Relaxed structures: Si5C3Ge2

In Si5C3Ge2, a fraction x of the Ge atoms was replaced by Sn. Every composition used one cell of 10 atoms with 2 of these sites, and the atoms and the lattice relaxed.

Si5C3SnGe (Cm), unstable to distortion according to a learned potential, relaxed in r2SCAN (VASP):
{"group": "Cm", "cell": {"a": 12.728, "b": 3.187, "c": 9.112, "beta": 126.39}, "sites": [["C", "2a", 0.1187, 0.5, 0.3721], ["C", "2a", 0.3787, 0, 0.6512], ["C", "2a", 0.4888, 0.5, 0.9988], ["Ge", "2a", 0.1413, 0, 0.732], ["Si", "2a", 0.0073, 0.5, 0.4526], ["Si", "2a", 0.0736, 0.5, 0.1348], ["Si", "2a", 0.2083, 0, 0.4951], ["Si", "2a", 0.3155, 0.5, 0.9372], ["Si", "2a", 0.4587, 0.5, 0.7635], ["Sn", "2a", 0.309, 0.5, 0.2127]]}

Si5C3SnGe (Cm), unstable to distortion according to a learned potential, relaxed in PBEsol (GPAW):
{"group": "Cm", "cell": {"a": 12.701, "b": 3.175, "c": 9.028, "beta": 125.84}, "sites": [["C", "2a", 0.1163, 0.5, 0.3728], ["C", "2a", 0.3797, 0, 0.6438], ["C", "2a", 0.4899, 0.5, 0.9976], ["Ge", "2a", 0.1437, 0, 0.7332], ["Si", "2a", 0.0036, 0.5, 0.4552], ["Si", "2a", 0.0736, 0.5, 0.1354], ["Si", "2a", 0.2072, 0, 0.4972], ["Si", "2a", 0.3186, 0.5, 0.9397], ["Si", "2a", 0.4593, 0.5, 0.761], ["Sn", "2a", 0.3081, 0.5, 0.214]]}

Si5C3Sn2 (Cm), unstable to distortion according to a learned potential, relaxed in r2SCAN (VASP):
{"group": "Cm", "cell": {"a": 13.104, "b": 3.165, "c": 9.42, "beta": 125.78}, "sites": [["C", "2a", 0.1205, 0.5, 0.3651], ["C", "2a", 0.3705, 0, 0.6579], ["C", "2a", 0.4953, 0.5, 0.0047], ["Si", "2a", 0.0031, 0.5, 0.4294], ["Si", "2a", 0.0782, 0.5, 0.1351], ["Si", "2a", 0.2068, 0, 0.4907], ["Si", "2a", 0.3325, 0.5, 0.9594], ["Si", "2a", 0.4482, 0.5, 0.7668], ["Sn", "2a", 0.1374, 0, 0.7311], ["Sn", "2a", 0.3075, 0.5, 0.2096]]}

Si5C3Sn2 (Cm), unstable to distortion according to a learned potential, relaxed in PBEsol (GPAW):
{"group": "Cm", "cell": {"a": 13.077, "b": 3.156, "c": 9.318, "beta": 125.15}, "sites": [["C", "2a", 0.0049, 0, 0.9973], ["C", "2a", 0.1293, 0.5, 0.3471], ["C", "2a", 0.3811, 0, 0.6355], ["Si", "2a", 0.0518, 0, 0.236], ["Si", "2a", 0.1659, 0, 0.0378], ["Si", "2a", 0.2937, 0.5, 0.5115], ["Si", "2a", 0.4228, 0, 0.8667], ["Si", "2a", 0.4974, 0, 0.5666], ["Sn", "2a", 0.193, 0, 0.7863], ["Sn", "2a", 0.3601, 0.5, 0.2651]]}
